Relaxed structures: Ge9Si

Biaxial strain was applied to Ge9Si in the (0001) plane. Positive strain is tensile. Indices refer to the conventional cell of the ordered crystal (R3m). On the cubic axes of the simpler crystal in which Si and Ge aren't told apart, (0001) is of the type {111}. The atoms and the rest of the lattice relaxed, so that the only stress is the imposed one.

Ge9Si (R3m), -1.2% biaxial strain in the (0001) plane, relaxed in LDA (VASP):
{"group": "R3m", "cell": {"a": 3.913, "c": 48.673}, "sites": [["Ge", "3a", 0, 0, 0.1505], ["Ge", "3a", 0, 0, 0.2004], ["Ge", "3a", 0, 0, 0.3497], ["Ge", "3a", 0, 0, 0.3997], ["Ge", "3a", 0, 0, 0.551], ["Ge", "3a", 0, 0, 0.7501], ["Ge", "3a", 0, 0, 0.8001], ["Ge", "3a", 0, 0, 0.9492], ["Ge", "3a", 0, 0, 0.9993], ["Si", "3a", 0, 0, 0.5999]]}

Ge9Si (R3m), +1.2% biaxial strain in the (0001) plane, relaxed in LDA (VASP):
{"group": "R3m", "cell": {"a": 4.008, "c": 48.218}, "sites": [["Ge", "3a", 0, 0, 0.1502], ["Ge", "3a", 0, 0, 0.2007], ["Ge", "3a", 0, 0, 0.3495], ["Ge", "3a", 0, 0, 0.4], ["Ge", "3a", 0, 0, 0.5507], ["Ge", "3a", 0, 0, 0.7498], ["Ge", "3a", 0, 0, 0.8004], ["Ge", "3a", 0, 0, 0.9489], ["Ge", "3a", 0, 0, 0.9996], ["Si", "3a", 0, 0, 0.6001]]}

Ge9Si (R3m), +2.4% biaxial strain in the (0001) plane, relaxed in LDA (VASP):
{"group": "R3m", "cell": {"a": 4.056, "c": 47.978}, "sites": [["Ge", "3a", 0, 0, 0.1501], ["Ge", "3a", 0, 0, 0.2009], ["Ge", "3a", 0, 0, 0.3493], ["Ge", "3a", 0, 0, 0.4001], ["Ge", "3a", 0, 0, 0.5505], ["Ge", "3a", 0, 0, 0.7497], ["Ge", "3a", 0, 0, 0.8005], ["Ge", "3a", 0, 0, 0.9488], ["Ge", "3a", 0, 0, 0.9998], ["Si", "3a", 0, 0, 0.6003]]}

Ge9Si (R3m), +2.4% biaxial strain in the (0001) plane, other dimensions held, relaxed in LDA (VASP):
{"group": "R3m", "cell": {"a": 4.056, "c": 48.444}, "sites": [["Ge", "3a", 0, 0, 0.1502], ["Ge", "3a", 0, 0, 0.2008], ["Ge", "3a", 0, 0, 0.3494], ["Ge", "3a", 0, 0, 0.4], ["Ge", "3a", 0, 0, 0.5506], ["Ge", "3a", 0, 0, 0.7498], ["Ge", "3a", 0, 0, 0.8004], ["Ge", "3a", 0, 0, 0.9489], ["Ge", "3a", 0, 0, 0.9997], ["Si", "3a", 0, 0, 0.6002]]}
